Relaxed structures: Zr5TiZn4

One point defect at a time was put into Zr5TiZn4: Ti vacancy; Zn vacancy (site 1 of 2). The perfect cell has 40 atoms. Its lattice was held, and the atoms relaxed.

A neutral Ti vacancy in Zr5TiZn4 (P4/mmm), 40-atom cell, relaxed in r2SCAN (doubtful: the result may have an error that comes from the set-up or the analysis):
{"group": "I4/mmm", "cell": {"a": 6.589, "c": 34.674}, "sites": [["Ti", "2a", 0, 0, 0], ["Ti", "4c", 0, 0.5, 0], ["Zn", "4e", 0, 0, 0.0979], ["Zn", "4e", 0, 0, 0.2011], ["Zn", "4e", 0, 0, 0.3], ["Zn", "4e", 0, 0, 0.3961], ["Zn", "8g", 0, 0.5, 0.1009], ["Zn", "8g", 0, 0.5, 0.2006], ["Zr", "8f", 0.25, 0.25, 0.25], ["Zr", "16m", 0.2414, 0.2414, 0.449], ["Zr", "16m", 0.2477, 0.2477, 0.1509]]}

A neutral Ti vacancy in Zr5TiZn4 (P4/mmm), 40-atom cell, relaxed in PBEsol (doubtful: the result may have an error that comes from the set-up or the analysis):
{"group": "I4/mmm", "cell": {"a": 6.53, "c": 34.204}, "sites": [["Ti", "2a", 0, 0, 0], ["Ti", "4c", 0, 0.5, 0], ["Zn", "4e", 0, 0, 0.0961], ["Zn", "4e", 0, 0, 0.2007], ["Zn", "4e", 0, 0, 0.3006], ["Zn", "4e", 0, 0, 0.3968], ["Zn", "8g", 0, 0.5, 0.0997], ["Zn", "8g", 0, 0.5, 0.2001], ["Zr", "8f", 0.25, 0.25, 0.25], ["Zr", "16m", 0.2398, 0.2398, 0.4502], ["Zr", "16m", 0.2472, 0.2472, 0.1501]]}

A neutral Zn vacancy (site 1 of 2) in Zr5TiZn4 (P4/mmm), 40-atom cell, relaxed in r2SCAN:
{"group": "I4mm", "cell": {"a": 6.589, "c": 34.674}, "sites": [["Ti", "2a", 0, 0, 0.4994], ["Ti", "2a", 0, 0, 0], ["Ti", "4b", 0, 0.5, 0.4996], ["Zn", "2a", 0, 0, 0.1044], ["Zn", "2a", 0, 0, 0.2022], ["Zn", "2a", 0, 0, 0.3955], ["Zn", "2a", 0, 0, 0.604], ["Zn", "2a", 0, 0, 0.7041], ["Zn", "2a", 0, 0, 0.7981], ["Zn", "2a", 0, 0, 0.8936], ["Zn", "4b", 0, 0.5, 0.1042], ["Zn", "4b", 0, 0.5, 0.2028], ["Zn", "4b", 0, 0.5, 0.2984], ["Zn", "4b", 0, 0.5, 0.3948], ["Zr", "8c", 0.2439, 0.2439, 0.2515], ["Zr", "8c", 0.2445, 0.2445, 0.3458], ["Zr", "8c", 0.2489, 0.2489, 0.9452], ["Zr", "8c", 0.2491, 0.2491, 0.6534], ["Zr", "8c", 0.2496, 0.2496, 0.5541]]}

A neutral Zn vacancy (site 1 of 2) in Zr5TiZn4 (P4/mmm), 40-atom cell, relaxed in PBEsol:
{"group": "I4mm", "cell": {"a": 6.53, "c": 34.204}, "sites": [["Ti", "2a", 0, 0, 0.4993], ["Ti", "2a", 0, 0, 0.9999], ["Ti", "4b", 0, 0.5, 0.4995], ["Zn", "2a", 0, 0, 0.104], ["Zn", "2a", 0, 0, 0.2018], ["Zn", "2a", 0, 0, 0.3964], ["Zn", "2a", 0, 0, 0.6033], ["Zn", "2a", 0, 0, 0.7045], ["Zn", "2a", 0, 0, 0.7984], ["Zn", "2a", 0, 0, 0.8937], ["Zn", "4b", 0, 0.5, 0.1037], ["Zn", "4b", 0, 0.5, 0.2029], ["Zn", "4b", 0, 0.5, 0.2986], ["Zn", "4b", 0, 0.5, 0.3953], ["Zr", "8c", 0.2433, 0.2433, 0.2517], ["Zr", "8c", 0.2439, 0.2439, 0.3459], ["Zr", "8c", 0.2486, 0.2486, 0.6533], ["Zr", "8c", 0.2487, 0.2487, 0.9455], ["Zr", "8c", 0.2498, 0.2498, 0.5536]]}
